Relaxed structures: PbZrO3

Biaxial strain was applied to PbZrO3 in the (001) plane. Positive strain is tensile. The atoms and the rest of the lattice relaxed, so that the only stress is the imposed one.

PbZrO3 (Amm2), +1% biaxial strain in the (001) plane, relaxed in PBEsol (Quantum ESPRESSO):
{"group": "Amm2", "cell": {"a": 4.156, "b": 5.92, "c": 5.94}, "sites": [["O", "2a", 0, 0, 0.5555], ["O", "4e", 0.5, 0.233, 0.7966], ["Pb", "2a", 0, 0, 0.9501], ["Zr", "2b", 0.5, 0, 0.5082]]}

PbZrO3 (Amm2), +2% biaxial strain in the (001) plane, relaxed in PBEsol (Quantum ESPRESSO):
{"group": "Amm2", "cell": {"a": 4.197, "b": 5.978, "c": 5.886}, "sites": [["O", "2a", 0, 0, 0.5531], ["O", "4e", 0.5, 0.2324, 0.7976], ["Pb", "2a", 0, 0, 0.9501], ["Zr", "2b", 0.5, 0, 0.5086]]}

PbZrO3 (Amm2), +3% biaxial strain in the (001) plane, relaxed in PBEsol (Quantum ESPRESSO):
{"group": "Amm2", "cell": {"a": 4.238, "b": 6.037, "c": 5.834}, "sites": [["O", "2a", 0, 0, 0.5509], ["O", "4e", 0.5, 0.2318, 0.7984], ["Pb", "2a", 0, 0, 0.9504], ["Zr", "2b", 0.5, 0, 0.5089]]}

PbZrO3 (Amm2), +3% biaxial strain in the (001) plane, other dimensions held, relaxed in PBEsol (Quantum ESPRESSO):
{"group": "Amm2", "cell": {"a": 4.238, "b": 6.037, "c": 5.997}, "sites": [["O", "2a", 0, 0, 0.5551], ["O", "4e", 0.5, 0.2342, 0.8002], ["Pb", "2a", 0, 0, 0.9428], ["Zr", "2b", 0.5, 0, 0.5087]]}
